Relaxed structures: NaInGe

One point defect at a time was put into NaInGe: Ge vacancy; In vacancy; Ge interstitial. The perfect cell has 24 atoms. Its lattice was held, and the atoms relaxed.

NaInGe (F-43m), relaxed in r2SCAN (our DFT code):
{"group": "F-43m", "cell": {"a": 6.601}, "sites": [["Ge", "4d", 0.25, 0.25, 0.75], ["In", "4b", 0, 0, 0.5], ["Na", "4a", 0, 0, 0]]}

NaInGe (F-43m), relaxed in PBEsol (Quantum ESPRESSO):
{"group": "F-43m", "cell": {"a": 6.591}, "sites": [["Ge", "4d", 0.25, 0.25, 0.75], ["In", "4b", 0, 0, 0.5], ["Na", "4a", 0, 0, 0]]}

NaInGe (F-43m), relaxed in LDA (our DFT code):
{"group": "F-43m", "cell": {"a": 6.491}, "sites": [["Ge", "4d", 0.25, 0.25, 0.75], ["In", "4b", 0, 0, 0.5], ["Na", "4a", 0, 0, 0]]}

NaInGe (F-43m), relaxed in r2SCAN+SOC (our DFT code):
{"group": "F-43m", "cell": {"a": 6.599}, "sites": [["Ge", "4d", 0.25, 0.25, 0.75], ["In", "4b", 0, 0, 0.5], ["Na", "4a", 0, 0, 0]]}

A neutral Ge vacancy in NaInGe (F-43m), 24-atom cell, relaxed in r2SCAN (our DFT code):
{"group": "F-43m", "cell": {"a": 13.202}, "sites": [["Ge", "4c", 0.25, 0.25, 0.25], ["Ge", "24f", 0, 0, 0.2539], ["In", "16e", 0.1151, 0.1151, 0.8849], ["In", "16e", 0.1237, 0.1237, 0.3763], ["Na", "16e", 0.1277, 0.1277, 0.1277], ["Na", "16e", 0.1454, 0.1454, 0.6454]]}

A neutral Ge vacancy in NaInGe (F-43m), 24-atom cell, relaxed in PBEsol (Quantum ESPRESSO):
{"group": "F-43m", "cell": {"a": 13.181}, "sites": [["Ge", "4c", 0.25, 0.25, 0.25], ["Ge", "24f", 0, 0, 0.2549], ["In", "16e", 0.1132, 0.1132, 0.8868], ["In", "16e", 0.1239, 0.1239, 0.3761], ["Na", "16e", 0.1279, 0.1279, 0.1279], ["Na", "16e", 0.1473, 0.1473, 0.6473]]}

A neutral Ge vacancy in NaInGe (F-43m), 24-atom cell, relaxed in LDA (our DFT code):
{"group": "F-43m", "cell": {"a": 12.982}, "sites": [["Ge", "4c", 0.25, 0.25, 0.25], ["Ge", "24f", 0, 0, 0.2548], ["In", "16e", 0.1141, 0.1141, 0.8859], ["In", "16e", 0.124, 0.124, 0.376], ["Na", "16e", 0.1276, 0.1276, 0.1276], ["Na", "16e", 0.1472, 0.1472, 0.6472]]}

A neutral Ge vacancy in NaInGe (F-43m), 24-atom cell, relaxed in r2SCAN+SOC (our DFT code):
{"group": "F-43m", "cell": {"a": 13.199}, "sites": [["Ge", "4c", 0.25, 0.25, 0.25], ["Ge", "24f", 0, 0, 0.2539], ["In", "16e", 0.1151, 0.1151, 0.8849], ["In", "16e", 0.1237, 0.1237, 0.3763], ["Na", "16e", 0.1277, 0.1277, 0.1277], ["Na", "16e", 0.1455, 0.1455, 0.6455]]}

A neutral In vacancy in NaInGe (F-43m), 24-atom cell, relaxed in r2SCAN (our DFT code):
{"group": "F-43m", "cell": {"a": 13.202}, "sites": [["Ge", "16e", 0.1204, 0.1204, 0.6204], ["Ge", "16e", 0.1263, 0.1263, 0.1263], ["In", "4c", 0.25, 0.25, 0.25], ["In", "24f", 0, 0, 0.2515], ["Na", "4a", 0, 0, 0], ["Na", "4b", 0, 0, 0.5], ["Na", "24g", 0.0116, 0.25, 0.75]]}

A neutral In vacancy in NaInGe (F-43m), 24-atom cell, relaxed in PBEsol (Quantum ESPRESSO):
{"group": "F-43m", "cell": {"a": 13.181}, "sites": [["Ge", "16e", 0.1202, 0.1202, 0.6202], ["Ge", "16e", 0.1264, 0.1264, 0.1264], ["In", "4c", 0.25, 0.25, 0.25], ["In", "24f", 0, 0, 0.2514], ["Na", "4a", 0, 0, 0], ["Na", "4b", 0, 0, 0.5], ["Na", "24g", 0.0118, 0.25, 0.75]]}

A neutral In vacancy in NaInGe (F-43m), 24-atom cell, relaxed in LDA (our DFT code):
{"group": "F-43m", "cell": {"a": 12.982}, "sites": [["Ge", "16e", 0.1206, 0.1206, 0.6206], ["Ge", "16e", 0.1264, 0.1264, 0.1264], ["In", "4c", 0.25, 0.25, 0.25], ["In", "24f", 0, 0, 0.2512], ["Na", "4a", 0, 0, 0], ["Na", "4b", 0, 0, 0.5], ["Na", "24g", 0.0115, 0.25, 0.75]]}

A neutral In vacancy in NaInGe (F-43m), 24-atom cell, relaxed in r2SCAN+SOC (our DFT code):
{"group": "F-43m", "cell": {"a": 13.199}, "sites": [["Ge", "16e", 0.1203, 0.1203, 0.6203], ["Ge", "16e", 0.1263, 0.1263, 0.1263], ["In", "4c", 0.25, 0.25, 0.25], ["In", "24f", 0, 0, 0.2515], ["Na", "4a", 0, 0, 0], ["Na", "4b", 0, 0, 0.5], ["Na", "24g", 0.0117, 0.25, 0.75]]}

A neutral Ge interstitial in NaInGe (F-43m), 24-atom cell, relaxed in r2SCAN (our DFT code):
{"group": "F-43m", "cell": {"a": 13.202}, "sites": [["Ge", "4a", 0, 0, 0], ["Ge", "4c", 0.25, 0.25, 0.25], ["Ge", "4d", 0.25, 0.25, 0.75], ["Ge", "24f", 0, 0, 0.2502], ["In", "16e", 0.1239, 0.1239, 0.3761], ["In", "16e", 0.126, 0.126, 0.874], ["Na", "16e", 0.1245, 0.1245, 0.6245], ["Na", "16e", 0.1293, 0.1293, 0.1293]]}

A neutral Ge interstitial in NaInGe (F-43m), 24-atom cell, relaxed in PBEsol (Quantum ESPRESSO):
{"group": "F-43m", "cell": {"a": 13.181}, "sites": [["Ge", "4a", 0, 0, 0], ["Ge", "4c", 0.25, 0.25, 0.25], ["Ge", "4d", 0.25, 0.25, 0.75], ["Ge", "24f", 0, 0, 0.2489], ["In", "16e", 0.124, 0.124, 0.376], ["In", "16e", 0.1266, 0.1266, 0.8734], ["Na", "16e", 0.1241, 0.1241, 0.6241], ["Na", "16e", 0.1298, 0.1298, 0.1298]]}

A neutral Ge interstitial in NaInGe (F-43m), 24-atom cell, relaxed in LDA (our DFT code):
{"group": "F-43m", "cell": {"a": 12.982}, "sites": [["Ge", "4a", 0, 0, 0], ["Ge", "4c", 0.25, 0.25, 0.25], ["Ge", "4d", 0.25, 0.25, 0.75], ["Ge", "24f", 0, 0, 0.2495], ["In", "16e", 0.1239, 0.1239, 0.3761], ["In", "16e", 0.1266, 0.1266, 0.8734], ["Na", "16e", 0.1241, 0.1241, 0.6241], ["Na", "16e", 0.1297, 0.1297, 0.1297]]}

A neutral Ge interstitial in NaInGe (F-43m), 24-atom cell, relaxed in r2SCAN+SOC (our DFT code):
{"group": "F-43m", "cell": {"a": 13.199}, "sites": [["Ge", "4a", 0, 0, 0], ["Ge", "4c", 0.25, 0.25, 0.25], ["Ge", "4d", 0.25, 0.25, 0.75], ["Ge", "24f", 0, 0, 0.2502], ["In", "16e", 0.1239, 0.1239, 0.3761], ["In", "16e", 0.126, 0.126, 0.874], ["Na", "16e", 0.1245, 0.1245, 0.6245], ["Na", "16e", 0.1293, 0.1293, 0.1293]]}
